HfTa2Co3Zn6 (Cmm2)

HfTa2Co3Zn6 was built from TaRhZn2 (P4mm) by replacing 33.3% of the Ta by Hf in an ordered pattern, then replacing Rh by Co.

Method
Structure relaxed by r2SCAN in our DFT code. Also run on that structure: the hybrid HSE06 (our DFT code). Relaxed separately: PBEsol (our DFT code) and the machine-learned potential PET-OMat-S.

Computing times, on virtual CPUs of a shared AMD EPYC server
Method | k-points | One run
r2SCAN (our DFT code) | 8×5×8 | 2.4 min on 1 CPU
r2SCAN (VASP) | 8×5×8 | not given
PBEsol (our DFT code) | 8×5×8 | 89 s on 1 CPU
r2SCAN (our DFT code, second run) | 8×5×8 | 2.2 min on 1 CPU
HSE06 (our DFT code) | 8×5×8 | 2.1 min on 12 CPUs
PET-OMat-S | n/a | under 1 s on 1 CPU
One run is the wall time to compute the 12-atom cell from scratch, at fixed geometry with those k-points, plus any analysis of its bands, orbitals and charges, which differs between methods.

The properties listed below are for a state with no moment on Co. HSE06 tends to make a metal's bands too wide and its moments too large, so a GGA is often nearer to measurement. The density of states is a broadened average over interpolated bands, and can be 20% or more from the value at the Fermi level itself.

Structure
The crystal is orthorhombic (Cmm2). Its primitive cell in POSCAR format:
HfTa2Co3Zn6
1.0
-2.918 -2.918 0
0 0 -6.5815
5.8459 -2.9279 0
Zn Co Hf Ta
6 3 1 2
Direct
0 0.5295 0
0.3357 0.5314 0.6714
0.6643 0.5314 0.3286
0.5 0.2856 0
0.8323 0.2898 0.6646
0.1677 0.2898 0.3354
0.5 0.7516 0
0.8311 0.7484 0.6622
0.1689 0.7484 0.3378
0 0.9808 0
0.3283 0.9854 0.6567
0.6717 0.9854 0.3433

Properties
Property | r2SCAN | HSE06 | PBEsol | PET-OMat-S
Formation energy (eV/atom) | −0.047 | n/a | −0.113 | −0.101
Volume per atom (Å³) | 14.04 | n/a | 13.86 | 14.65
Bulk modulus (GPa) | n/a | n/a | 148 | 121
Density of states within 0.4 eV of E_F (states/eV per atom) | 0.57 | 0.38 | 0.61 | n/a
Shear modulus (GPa) | n/a | n/a | 65 | 43
Debye temperature from elasticity (K) | n/a | n/a | 335 | 277
Highest phonon at Γ (cm⁻¹) | n/a | n/a | 237 | 209

It has no band gap in r2SCAN, and the states at the Fermi level are mainly Co d and Ta d. It has none in HSE06 either.

Stability
At 0 K, PBEsol finds no imaginary vibration at the zone centre.